Magnetic moments of Tm2Fe2CoPb5 (Ibam)

The starting structure is that of Ce2Co3Si5 (Ibam), with Ce replaced by Tm, the Co on one of its sites replaced by Fe, and Si replaced by Pb.

Method
VASP relaxed the atoms and the lattice in PBE, with PBE PAW potentials (Fe_pv, Co, Tm_3, Pb_d), a 520 eV cutoff, Gaussian smearing of 0.1 eV and 5×5×5 k-points along the computed cell's own vectors. The spins are collinear and spin–orbit coupling is left out, so no moment has an orbital part. An atom's moment is the part within a sphere round it, so the atoms' moments needn't add up to the cell's. In a test, such moments on V to Ni lay typically 0.2 to 0.4 μB from measured ordered moments. In a test, a search of spin orders like the one below ended with antiparallel spins for three in four known antiferromagnets, and with parallel ones for seven in eight ferromagnets.

Computing times, on virtual CPUs of a shared Intel Xeon server
Method | k-points | Work | Runs | Total CPU time
PBE (VASP) | 5×5×5 | 1 cell of 20 atoms, relaxed | 4 | 13 h
A total includes any relaxation, mostly from another method's geometry, and further runs for band edges, spin states, other properties or references, whose cells and meshes can differ.

A machine-learned potential finds that the relaxed structure, once disturbed, distorts and gains about 39 meV per atom or more. The 4f electrons of Tm are frozen in the core, as in Tm³⁺, so no computed moment includes theirs. By Hund's rules the free ion has 7 μB, from spin and orbit together, and a crystal's field can lower that. The PBE formation energy is against the pure elements, each relaxed by the same method, and has no fitted corrections. In a test on known compounds, such values lay typically 0.05 eV per atom from measured enthalpies, and over 0.18 in one case of ten.

Structure
The crystal is orthorhombic (Ibam). Its 20-atom cell in JSON:
{"lattice_angstrom": [[-5.1638, 6.7563, 3.2659], [5.1638, -6.7563, 3.2659], [5.1638, 6.7563, -3.2659]], "species": ["Fe", "Fe", "Fe", "Fe", "Co", "Co", "Tm", "Tm", "Tm", "Tm", "Pb", "Pb", "Pb", "Pb", "Pb", "Pb", "Pb", "Pb", "Pb", "Pb"], "fractional": [[0.1563, 0.5838, 0.7402], [0.8437, 0.4162, 0.2598], [0.6563, 0.9162, 0.5725], [0.3437, 0.0838, 0.4275], [0.75, 0.75, 0.0], [0.25, 0.25, 0.0], [0.3261, 0.7719, 0.098], [0.6739, 0.2281, 0.902], [0.8261, 0.7281, 0.5543], [0.1739, 0.2719, 0.4457], [0.75, 0.25, 0.5], [0.25, 0.75, 0.5], [0.549, 0.75, 0.799], [0.951, 0.75, 0.201], [0.451, 0.25, 0.201], [0.049, 0.25, 0.799], [0.0597, 0.8025, 0.8622], [0.9403, 0.1975, 0.1378], [0.5597, 0.6975, 0.2572], [0.4403, 0.3025, 0.7428]]}

Spin moments in μB, without the 4f electrons of Tm, in the same order of atoms:
PBE: 2.14 2.14 2.14 2.14 0.96 0.96 −0.13 −0.13 −0.13 −0.13 −0.03 −0.03 −0.03 −0.03 −0.03 −0.03 −0.03 −0.03 −0.03 −0.03

Results
Net spin moment of the 20-atom cell, without the 4f electrons of Tm: PBE gives 9.38 μB
Formation energy: PBE gives 0.154 eV/atom
Volume: PBE gives 22.79 Å³ per atom

In PBE the state given has parallel spins, and no gap or one of under 0.1 eV. Its spins started with sizes of 3 μB on Fe and 2.5 μB on Co. The crystal was first relaxed from a start with parallel spins, and two other patterns of signs were then tried at that geometry. The first state is the one given. The nearest other had antiparallel spins that don't cancel, with a net moment of 6.57 μB for this cell, and lay 28 meV per atom of Co or Fe above it. An order that wasn't tried may lie lower. The relaxation kept the symmetry of the atoms and their starting spins. Any distortions of under 0.02 Å were then averaged out.

As the formation energy is positive, the crystal is unstable against its elements in this method.